Relaxed structures: MgB2

Films of MgB2 with (10-11) faces were cut to different thicknesses. Each has the bulk's composition, and bare surfaces. The in-plane lattice was held at the bulk's, and all atoms relaxed.

The (10-11) surface of MgB2 (P6/mmm), 6.3 Å film, relaxed in r2SCAN:
9
Lattice="3.0661 0 0 -1.533 4.4078 0 0 0 17.9333" pbc="T T F"
B 0 3.708 6.651
Mg 1.533 1.712 6.772
B 1.533 4.151 7.034
B 0 0.793 8.656
Mg 0 3.209 8.967
B 1.533 1.218 9.277
B 1.533 2.267 10.899
Mg 0 0.298 11.162
B 0 2.711 11.283

The (10-11) surface of MgB2 (P6/mmm), 6.3 Å film, relaxed in PBEsol:
9
Lattice="3.0605 0 0 -1.5303 4.3964 0 0 0 17.9333" pbc="T T F"
B 0 3.706 6.664
Mg 1.53 1.715 6.782
B 1.53 4.151 7.05
B 0 0.79 8.65
Mg 0 3.201 8.967
B 1.53 1.216 9.284
B 1.53 2.251 10.883
Mg 0 0.29 11.151
B 0 2.695 11.269

The (10-11) surface of MgB2 (P6/mmm), 6.3 Å film, relaxed in r2SCAN+rVV10:
9
Lattice="3.0643 0 0 -1.5322 4.4012 0 0 0 17.9333" pbc="T T F"
B 0 3.694 6.65
Mg 1.532 1.704 6.767
B 1.532 4.139 7.038
B 0 0.791 8.658
Mg 0 3.204 8.967
B 1.532 1.217 9.275
B 1.532 2.27 10.896
Mg 0 0.303 11.167
B 0 2.715 11.283

The (10-11) surface of MgB2 (P6/mmm), 8.5 Å film, relaxed in r2SCAN:
12
Lattice="3.0661 0 0 -1.533 4.4078 0 0 0 20.0476" pbc="T T F"
B 0 3.763 6.652
Mg 1.533 1.758 6.817
B 1.533 4.202 6.99
B 0 0.826 8.603
Mg 0 3.223 9.019
B 1.533 1.277 9.271
B 1.533 2.338 10.777
Mg 0 0.392 11.029
B 0 2.789 11.445
B 0 3.821 13.057
Mg 1.533 1.857 13.23
B 1.533 4.26 13.396

The (10-11) surface of MgB2 (P6/mmm), 8.5 Å film, relaxed in PBEsol:
12
Lattice="3.0605 0 0 -1.5303 4.3964 0 0 0 20.0476" pbc="T T F"
B 0 3.754 6.668
Mg 1.53 1.754 6.826
B 1.53 4.191 7.01
B 0 0.82 8.604
Mg 0 3.215 9.022
B 1.53 1.273 9.275
B 1.53 2.332 10.773
Mg 0 0.391 11.025
B 0 2.786 11.444
B 0 3.811 13.037
Mg 1.53 1.851 13.222
B 1.53 4.249 13.38

The (10-11) surface of MgB2 (P6/mmm), 8.5 Å film, relaxed in r2SCAN+rVV10:
12
Lattice="3.0643 0 0 -1.5322 4.4012 0 0 0 20.0476" pbc="T T F"
B 0 3.752 6.653
Mg 1.532 1.752 6.816
B 1.532 4.193 6.994
B 0 0.823 8.604
Mg 0 3.218 9.019
B 1.532 1.274 9.271
B 1.532 2.336 10.776
Mg 0 0.392 11.029
B 0 2.787 11.444
B 0 3.818 13.054
Mg 1.532 1.857 13.232
B 1.532 4.258 13.395

The (10-11) surface of MgB2 (P6/mmm), 10.6 Å film, relaxed in r2SCAN:
15
Lattice="3.0661 0 0 -1.533 4.4078 0 0 0 22.1619" pbc="T T F"
B 0 3.771 6.632
Mg 1.533 1.753 6.83
B 1.533 4.185 6.962
B 0 0.823 8.611
Mg 0 3.236 9.025
B 1.533 1.275 9.267
B 1.533 2.353 10.735
Mg 0 0.406 11.081
B 0 2.867 11.427
B 0 3.944 12.895
Mg 1.533 1.984 13.137
B 1.533 4.397 13.551
B 0 1.034 15.2
Mg 0 3.466 15.332
B 1.533 1.448 15.53

The (10-11) surface of MgB2 (P6/mmm), 10.6 Å film, relaxed in PBEsol:
15
Lattice="3.0605 0 0 -1.5303 4.3964 0 0 0 22.1619" pbc="T T F"
B 0 3.752 6.654
Mg 1.53 1.742 6.841
B 1.53 4.169 6.991
B 0 0.811 8.614
Mg 0 3.223 9.03
B 1.53 1.268 9.274
B 1.53 2.344 10.735
Mg 0 0.405 11.081
B 0 2.862 11.427
B 0 3.938 12.888
Mg 1.53 1.983 13.132
B 1.53 4.395 13.548
B 0 1.038 15.171
Mg 0 3.464 15.321
B 1.53 1.455 15.508

The (10-11) surface of MgB2 (P6/mmm), 10.6 Å film, relaxed in r2SCAN+rVV10:
15
Lattice="3.0643 0 0 -1.5322 4.4012 0 0 0 22.1619" pbc="T T F"
B 0 3.759 6.635
Mg 1.532 1.746 6.829
B 1.532 4.174 6.967
B 0 0.818 8.613
Mg 0 3.229 9.026
B 1.532 1.271 9.268
B 1.532 2.349 10.736
Mg 0 0.405 11.081
B 0 2.863 11.426
B 0 3.94 12.894
Mg 1.532 1.983 13.136
B 1.532 4.394 13.549
B 0 1.038 15.195
Mg 0 3.466 15.332
B 1.532 1.453 15.527

The (10-11) surface of MgB2 (P6/mmm), 12.7 Å film, relaxed in r2SCAN:
18
Lattice="3.0661 0 0 -1.533 4.4078 0 0 0 24.2762" pbc="T T F"
B 0 3.754 6.629
Mg 1.533 1.738 6.822
B 1.533 4.171 6.959
B 0 0.817 8.607
Mg 0 3.233 9.024
B 1.533 1.278 9.259
B 1.533 2.353 10.718
Mg 0 0.413 11.091
B 0 2.881 11.432
B 0 3.944 12.844
Mg 1.533 2.004 13.185
B 0 0.064 13.558
B 0 1.138 15.017
Mg 0 3.592 15.252
B 1.533 1.599 15.669
B 1.533 2.653 17.317
Mg 0 0.678 17.454
B 0 3.07 17.647

The (10-11) surface of MgB2 (P6/mmm), 12.7 Å film, relaxed in PBEsol:
18
Lattice="3.0605 0 0 -1.5303 4.3964 0 0 0 24.2762" pbc="T T F"
B 0 3.735 6.654
Mg 1.53 1.729 6.832
B 1.53 4.156 6.994
B 0 0.805 8.611
Mg 0 3.219 9.029
B 1.53 1.271 9.269
B 1.53 2.34 10.719
Mg 0 0.41 11.091
B 0 2.873 11.437
B 0 3.934 12.839
Mg 1.53 2.001 13.185
B 0 0.07 13.558
B 0 1.139 15.007
Mg 0 3.587 15.247
B 1.53 1.605 15.665
B 1.53 2.651 17.282
Mg 0 0.681 17.444
B 0 3.072 17.623

The (10-11) surface of MgB2 (P6/mmm), 12.7 Å film, relaxed in r2SCAN+rVV10:
18
Lattice="3.0643 0 0 -1.5322 4.4012 0 0 0 24.2762" pbc="T T F"
B 0 3.741 6.633
Mg 1.532 1.73 6.822
B 1.532 4.159 6.966
B 0 0.812 8.611
Mg 0 3.225 9.026
B 1.532 1.273 9.261
B 1.532 2.348 10.72
Mg 0 0.411 11.092
B 0 2.875 11.433
B 0 3.939 12.844
Mg 1.532 2.002 13.184
B 0 0.065 13.557
B 0 1.14 15.015
Mg 0 3.589 15.25
B 1.532 1.601 15.665
B 1.532 2.655 17.31
Mg 0 0.683 17.454
B 0 3.073 17.643
